Relaxed structures: ThRh

In ThRh, every Rh atom was replaced by Pt or Au. Each began in the structure of ThRh, and the atoms and the lattice relaxed within its symmetry.

ThRh (Cmcm), relaxed in r2SCAN (our DFT code):
{"group": "Cmcm", "cell": {"a": 3.895, "b": 11.597, "c": 4.111}, "sites": [["Rh", "4c", 0, 0.4014, 0.25], ["Th", "4c", 0, 0.1354, 0.25]]}

ThRh (Cmcm), relaxed in PBEsol (our DFT code):
{"group": "Cmcm", "cell": {"a": 3.872, "b": 11.285, "c": 4.099}, "sites": [["Rh", "4c", 0, 0.4016, 0.25], ["Th", "4c", 0, 0.1358, 0.25]]}

ThRh (Cmcm), relaxed in AM05 (VASP):
{"group": "Cmcm", "cell": {"a": 3.864, "b": 11.271, "c": 4.105}, "sites": [["Rh", "4c", 0, 0.4022, 0.25], ["Th", "4c", 0, 0.1358, 0.25]]}

ThRh (Cmcm), relaxed in LAK (VASP):
{"group": "Cmcm", "cell": {"a": 3.951, "b": 11.878, "c": 4.172}, "sites": [["Rh", "4c", 0, 0.4009, 0.25], ["Th", "4c", 0, 0.137, 0.25]]}

ThPt (Cmcm), relaxed in r2SCAN (our DFT code):
{"group": "Cmcm", "cell": {"a": 3.937, "b": 11.257, "c": 4.453}, "sites": [["Pt", "4c", 0, 0.404, 0.25], ["Th", "4c", 0, 0.1361, 0.25]]}

ThPt (Cmcm), relaxed in PBEsol (our DFT code):
{"group": "Cmcm", "cell": {"a": 3.902, "b": 11.085, "c": 4.419}, "sites": [["Pt", "4c", 0, 0.4049, 0.25], ["Th", "4c", 0, 0.1365, 0.25]]}

ThPt (Cmcm), relaxed in AM05 (VASP):
{"group": "Cmcm", "cell": {"a": 3.89, "b": 11.075, "c": 4.424}, "sites": [["Pt", "4c", 0, 0.4055, 0.25], ["Th", "4c", 0, 0.1365, 0.25]]}

ThAu (Cmcm), relaxed in r2SCAN (our DFT code):
{"group": "Cmcm", "cell": {"a": 3.846, "b": 11.837, "c": 4.58}, "sites": [["Au", "4c", 0, 0.4235, 0.25], ["Th", "4c", 0, 0.1486, 0.25]]}

ThAu (Cmcm), relaxed in PBEsol (our DFT code):
{"group": "Cmcm", "cell": {"a": 3.77, "b": 11.738, "c": 4.534}, "sites": [["Au", "4c", 0, 0.4247, 0.25], ["Th", "4c", 0, 0.1496, 0.25]]}

ThAu (Cmcm), relaxed in AM05 (VASP):
{"group": "Cmcm", "cell": {"a": 3.762, "b": 11.736, "c": 4.534}, "sites": [["Au", "4c", 0, 0.4252, 0.25], ["Th", "4c", 0, 0.1497, 0.25]]}

ThAu (Cmcm), relaxed in LAK (VASP):
{"group": "Cmcm", "cell": {"a": 3.911, "b": 11.93, "c": 4.714}, "sites": [["Au", "4c", 0, 0.4201, 0.25], ["Th", "4c", 0, 0.1483, 0.25]]}

ThAu (Cmcm), held on the lattice of ThRh, relaxed in r2SCAN (our DFT code):
{"group": "Cmcm", "cell": {"a": 3.895, "b": 11.599, "c": 4.11}, "sites": [["Au", "4c", 0, 0.4237, 0.25], ["Th", "4c", 0, 0.1553, 0.25]]}

ThAu (Cmcm), held on the lattice of ThRh, relaxed in PBEsol (our DFT code):
{"group": "Cmcm", "cell": {"a": 3.872, "b": 11.285, "c": 4.099}, "sites": [["Au", "4c", 0, 0.4233, 0.25], ["Th", "4c", 0, 0.1542, 0.25]]}

ThAu (Cmcm), held on the lattice of ThRh, relaxed in AM05 (VASP):
{"group": "Cmcm", "cell": {"a": 3.864, "b": 11.271, "c": 4.104}, "sites": [["Au", "4c", 0, 0.4237, 0.25], ["Th", "4c", 0, 0.1541, 0.25]]}
